Relaxed structures: ZnSiPAs

In ZnSiPAs, one Si atom in 8 was replaced by Al, Ga or Ge. All runs used one cell of 32 atoms, in which the atoms and the lattice relaxed.

ZnSiPAs (Cc), relaxed in LDA (CP2K):
{"group": "Cc", "cell": {"a": 7.68, "b": 7.686, "c": 6.511, "beta": 125.6}, "sites": [["As", "4a", 0.2563, 0.1287, 0.2496], ["P", "4a", 0.2447, 0.3833, 0.7503], ["Si", "4a", 0.1317, 0.3803, 0.0002], ["Zn", "4a", 0.1173, 0.1345, 0.4998]]}

Al substituting for Si in ZnSiPAs (Cc), 1 in 8, relaxed in PBEsol (VASP):
32
Lattice="0.0008 7.7457 0.001 -7.7363 3.8727 5.3266 7.7852 3.8744 5.3957" pbc="T T T"
As 1.06 0.987 1.331
P 0.969 4.789 1.328
Zn -0.996 8.78 2.642
Si -0.869 4.791 2.655
Zn 2.876 4.896 2.711
Si 2.988 8.699 2.715
P -0.939 2.965 3.943
As -4.811 10.612 3.948
As -0.915 6.745 4.006
P -4.867 6.834 3.99
P 2.88 6.845 4.04
As 2.957 10.624 4.086
Si -6.701 6.817 5.327
Zn -6.795 10.572 5.309
Al -2.823 10.706 5.335
Zn -2.954 6.704 5.374
Zn 4.813 6.706 5.381
Si 1.033 6.822 5.36
Zn 0.898 10.578 5.358
Si 4.924 10.696 5.392
As 1.016 4.864 6.694
As -2.828 8.715 6.727
P 0.93 8.656 6.699
As 4.938 8.746 6.733
P 4.829 12.526 6.732
P -2.918 12.573 6.758
Si -0.9 8.648 8.048
Zn 2.861 8.78 8.032
Si 2.968 12.549 8.039
Zn -0.999 12.687 8.071
P -0.956 6.85 9.429
As -0.872 10.616 9.381

Al substituting for Si in ZnSiPAs (Cc), 1 in 8, relaxed in LDA (CP2K):
32
Lattice="0.0019 7.6761 0.0002 -7.6713 3.8363 5.2908 7.7213 3.8401 5.3599" pbc="T T T"
As 1.05 0.974 1.322
P 0.961 4.748 1.32
Si -0.863 4.749 2.638
Zn -0.982 8.701 2.623
Zn 2.851 4.852 2.692
Si 2.965 8.623 2.696
As -4.772 2.843 3.923
P -0.931 2.938 3.919
As -0.908 6.689 3.98
P -4.824 6.77 3.965
P 2.86 6.782 4.014
As 2.932 10.532 4.057
Zn -2.925 6.641 5.335
Zn 4.776 6.646 5.345
Si -6.646 6.752 5.293
Si 1.024 6.758 5.326
Zn -6.737 10.476 5.273
Zn 0.896 10.482 5.32
Al -2.8 10.605 5.294
Si 4.884 10.598 5.355
As 1.008 4.815 6.65
As -2.808 8.637 6.68
P 0.925 8.579 6.655
As 4.894 8.664 6.688
P 4.796 12.414 6.688
P -2.888 12.456 6.712
Si -0.894 8.572 7.993
Zn 2.839 8.7 7.978
Si 2.945 12.438 7.985
Zn -0.985 12.57 8.016
As -0.866 10.524 9.319
P -0.945 6.786 9.364

Ga substituting for Si in ZnSiPAs (Cc), 1 in 8, relaxed in PBEsol (VASP):
32
Lattice="0.0011 7.7384 -0.0001 -7.7338 3.868 5.3261 7.7829 3.8702 5.395" pbc="T T T"
As 1.061 0.985 1.33
P 0.963 4.782 1.333
Zn -0.993 8.77 2.641
Si -0.875 4.783 2.659
Zn 2.87 4.893 2.713
Si 2.992 8.686 2.708
As -4.812 2.869 3.949
P -0.944 2.956 3.95
As -0.913 6.738 4.008
P -4.865 6.829 3.992
P 2.881 6.839 4.04
As 2.961 10.61 4.079
Si -6.699 6.809 5.328
Zn -6.795 10.557 5.31
Ga -2.825 10.693 5.328
Zn -2.951 6.698 5.371
Zn 4.813 6.699 5.38
Si 1.033 6.816 5.36
Zn 0.901 10.571 5.354
Si 4.925 10.684 5.39
As 1.021 4.861 6.695
As -2.837 8.71 6.726
P 0.928 8.65 6.697
As 4.935 8.737 6.732
P 4.831 12.512 6.73
P -2.909 12.556 6.749
Si -0.902 8.643 8.044
Zn 2.86 8.775 8.029
Si 2.973 12.537 8.039
Zn -0.997 12.67 8.067
P -0.956 6.842 9.422
As -0.872 10.606 9.381

Ga substituting for Si in ZnSiPAs (Cc), 1 in 8, relaxed in LDA (CP2K):
32
Lattice="0.0021 7.6697 -0.0012 -7.6705 3.8319 5.2909 7.7203 3.8361 5.3597" pbc="T T T"
As 1.052 0.972 1.321
P 0.956 4.741 1.324
Si -0.87 4.741 2.641
Zn -0.981 8.691 2.621
Zn 2.845 4.849 2.695
Si 2.968 8.611 2.69
As -4.775 2.847 3.923
P -0.932 2.928 3.924
As -0.907 6.682 3.982
P -4.823 6.766 3.967
P 2.861 6.777 4.015
As 2.936 10.52 4.051
Zn -2.924 6.636 5.332
Zn 4.776 6.639 5.345
Si -6.645 6.744 5.293
Si 1.025 6.753 5.326
Zn -6.738 10.462 5.274
Zn 0.899 10.475 5.317
Ga -2.801 10.596 5.288
Si 4.886 10.587 5.353
As 1.012 4.812 6.651
As -2.818 8.63 6.682
P 0.922 8.574 6.653
As 4.892 8.656 6.687
P -2.88 12.444 6.707
P 4.797 12.402 6.686
Si -0.895 8.566 7.991
Zn 2.838 8.697 7.974
Si 2.95 12.427 7.985
Zn -0.982 12.555 8.013
As -0.866 10.514 9.32
P -0.946 6.779 9.36

Ge substituting for Si in ZnSiPAs (Cc), 1 in 8, relaxed in PBEsol (VASP):
32
Lattice="0 7.7627 0.0015 -7.7318 3.8823 5.3166 7.7782 3.8824 5.383" pbc="T T T"
As 1.043 0.999 1.332
P 0.943 4.785 1.34
Zn -1.011 8.795 2.648
Si -0.894 4.81 2.66
Zn 2.85 4.926 2.71
Si 2.969 8.702 2.703
As -4.82 2.883 3.942
P -0.951 2.966 3.963
As -0.902 6.757 4.001
P -4.873 6.859 3.987
P 2.876 6.865 4.033
As 2.976 10.644 4.043
Zn -2.946 6.72 5.335
Si -6.704 6.835 5.32
Zn -6.816 10.595 5.324
Ge -2.836 10.713 5.339
Zn 4.809 6.72 5.371
Si 1.038 6.84 5.355
Zn 0.929 10.606 5.356
Si 4.924 10.718 5.376
As 1.038 4.887 6.686
As -2.835 8.723 6.718
P 0.94 8.673 6.688
As 4.934 8.768 6.705
P 4.827 12.549 6.707
P -2.92 12.595 6.719
Si -0.879 8.684 8.036
Zn 2.879 8.821 8.015
Si 2.986 12.567 8.025
Zn -0.989 12.697 8.043
P -0.968 6.862 9.378
As -0.873 10.64 9.362

Ge substituting for Si in ZnSiPAs (Cc), 1 in 8, relaxed in r2SCAN (VASP):
32
Lattice="0.0004 7.7829 0.0016 -7.7545 3.8922 5.3224 7.7994 3.8929 5.386" pbc="T T T"
As 1.055 1.013 1.334
P 0.937 4.789 1.341
Zn -1.013 8.812 2.648
Si -0.897 4.823 2.662
Zn 2.864 4.934 2.712
Si 2.975 8.726 2.706
As -4.828 10.663 3.947
P -0.962 2.982 3.964
As -0.896 6.763 4.004
P -4.897 6.885 3.991
P 2.875 6.891 4.036
As 2.993 10.661 4.048
Zn -2.954 6.741 5.34
Si -6.725 6.852 5.326
Zn -6.833 10.625 5.333
Ge -2.848 10.74 5.343
Zn 4.824 6.742 5.376
Si 1.038 6.857 5.358
Zn 0.932 10.639 5.361
Si 4.936 10.746 5.379
As 1.048 4.911 6.692
P 0.932 8.687 6.692
As -2.832 8.755 6.724
As 4.958 8.802 6.709
P -2.94 12.622 6.727
P 4.829 12.574 6.711
Si -0.883 8.707 8.043
Zn 2.887 8.841 8.019
Si 2.99 12.601 8.031
Zn -0.991 12.725 8.051
P -0.981 6.888 9.387
As -0.868 10.656 9.371

Ge substituting for Si in ZnSiPAs (Cc), 1 in 8, relaxed in LDA (CP2K):
32
Lattice="0 7.6976 0.0015 -7.6667 3.8499 5.2741 7.7146 3.8498 5.3429" pbc="T T T"
As 1.03 0.987 1.323
P 0.936 4.747 1.33
Si -0.889 4.771 2.641
Zn -1.002 8.722 2.631
Zn 2.829 4.885 2.686
Si 2.944 8.63 2.682
As -4.777 2.863 3.917
P -0.945 2.941 3.938
As -0.895 6.704 3.971
P -4.829 6.801 3.957
P 2.856 6.806 4.002
As 2.951 10.558 4.01
Zn -2.919 6.664 5.292
Zn 4.772 6.664 5.329
Si -6.65 6.775 5.279
Si 1.03 6.78 5.314
Zn -6.759 10.507 5.281
Zn 0.924 10.517 5.314
Ge -2.814 10.62 5.298
Si 4.883 10.626 5.335
As 1.03 4.842 6.635
P 0.938 8.601 6.637
As -2.812 8.651 6.66
As 4.891 8.689 6.654
P 4.791 12.445 6.657
P -2.894 12.486 6.662
Si -0.872 8.615 7.972
Zn 2.858 8.746 7.957
Si 2.963 12.465 7.966
Zn -0.979 12.589 7.977
P -0.957 6.803 9.303
As -0.867 10.556 9.289
